Relaxed structures: Ag2GeTe3

In Ag2GeTe3, every Ge atom was replaced by Ti or Pb. Each began in the structure of Ag2GeTe3, and the atoms and the lattice relaxed within its symmetry.

Ag2GeTe3 (Cmc21), relaxed in PBEsol (VASP):
{"group": "Cmc2_1", "cell": {"a": 13.179, "b": 7.616, "c": 7.243}, "sites": [["Ag", "8b", 0.1632, 0.1636, 0.4997], ["Ge", "4a", 0, 0.3358, 0.0225], ["Te", "4a", 0, 0.3358, 0.6477], ["Te", "8b", 0.1634, 0.1761, 0.1233]]}

Ag2PbTe3 (Cmc21), held on the lattice of Ag2GeTe3, relaxed in PBEsol (VASP):
{"group": "Cmc2_1", "cell": {"a": 13.178, "b": 7.619, "c": 7.241}, "sites": [["Ag", "8b", 0.139, 0.1808, 0.4606], ["Pb", "4a", 0, 0.2607, 0.0827], ["Te", "4a", 0, 0.3474, 0.6652], ["Te", "8b", 0.2122, 0.1172, 0.1235]]}
